Relaxed structures: TaW2SnS8

Sheets with different numbers of (100) layers were taken from layered TaW2SnS8, stacked as in the bulk. Indices refer to the conventional cell of the ordered crystal (Cm). Each sheet stands free in vacuum, and its atoms and in-plane lattice relaxed.

TaW2SnS8 (Cm), relaxed in rVV10:
{"group": "Cm", "cell": {"a": 12.36, "b": 3.349, "c": 11.957, "beta": 99.69}, "sites": [["S", "2a", 0.1255, 0, 0.7089], ["S", "2a", 0.1265, 0.5, 0.9485], ["S", "2a", 0.1286, 0, 0.1806], ["S", "2a", 0.1322, 0.5, 0.4121], ["S", "2a", 0.3659, 0.5, 0.6614], ["S", "2a", 0.3674, 0, 0.9069], ["S", "2a", 0.3721, 0, 0.3671], ["S", "2a", 0.373, 0.5, 0.1399], ["Sn", "2a", 0.0017, 0, 0.4991], ["Ta", "2a", 0.4947, 0, 0.7693], ["W", "2a", 0.002, 0.5, 0.2336], ["W", "2a", 0.4982, 0.5, 0.0039]]}

A sheet of TaW2SnS8 (Cm), 1 layer, relaxed in r2SCAN+D3(BJ):
12
Lattice="11.6408 0 0 0 3.2987 0 0 0 16.244" pbc="T T F"
S 1.862 0 6.557
S 8.054 0 6.563
S 4.731 1.649 6.556
S 10.771 1.649 6.574
Ta 3.707 0 8.121
W 9.94 0 8.121
W 0.961 1.649 8.121
Sn 6.849 1.649 8.121
S 1.862 0 9.685
S 8.054 0 9.68
S 4.731 1.649 9.686
S 10.771 1.649 9.668

A sheet of TaW2SnS8 (Cm), 1 layer, relaxed in rVV10:
12
Lattice="11.9155 0 0 0 3.3442 0 0 0 16.244" pbc="T T F"
S 1.893 0 6.538
S 8.307 0 6.537
S 4.79 1.672 6.535
S 11.041 1.672 6.558
Ta 3.777 0 8.121
W 10.174 0 8.121
W 0.983 1.672 8.121
Sn 7.002 1.672 8.121
S 1.893 0 9.704
S 8.307 0 9.705
S 4.79 1.672 9.707
S 11.041 1.672 9.684

A sheet of TaW2SnS8 (Cm), 2 layers, relaxed in r2SCAN+D3(BJ):
24
Lattice="11.6321 0 0 0 3.2946 0 0 0 22.3329" pbc="T T F"
S 8.074 0 6.539
S 4.738 1.647 6.533
S 1.866 0 6.552
S 10.773 1.647 6.577
Ta 3.714 0 8.113
W 9.943 0 8.129
W 0.971 1.647 8.124
Sn 6.855 1.647 8.077
S 1.877 0 9.678
S 8.037 0 9.658
S 4.738 1.647 9.658
S 10.775 1.647 9.672
S 5.739 0 12.648
S 2.855 1.647 12.635
S 0.119 0 12.672
S 9.031 1.647 12.699
W 1.961 0 14.201
Ta 4.703 1.647 14.187
W 10.937 1.647 14.224
Sn 7.844 0 14.273
S 0.146 0 15.771
S 5.721 0 15.778
S 2.871 1.647 15.764
S 9.067 1.647 15.813

A sheet of TaW2SnS8 (Cm), 2 layers, relaxed in rVV10:
24
Lattice="11.917 0 0 0 3.3432 0 0 0 22.3329" pbc="T T F"
S 1.882 0 6.522
S 8.321 0 6.53
S 4.795 1.672 6.501
S 11.031 1.672 6.564
Ta 3.776 0 8.095
W 10.176 0 8.139
W 0.982 1.672 8.117
Sn 7.005 1.672 8.091
S 1.903 0 9.685
S 8.294 0 9.703
S 4.784 1.672 9.669
S 11.049 1.672 9.693
S 5.838 0 12.607
S 2.911 1.672 12.607
S 0.14 0 12.663
S 9.322 1.672 12.689
W 2.019 0 14.199
Ta 4.811 1.672 14.159
W 11.217 1.672 14.237
Sn 8.044 0 14.299
S 0.184 0 15.794
S 5.816 0 15.781
S 2.95 1.672 15.773
S 9.371 1.672 15.857
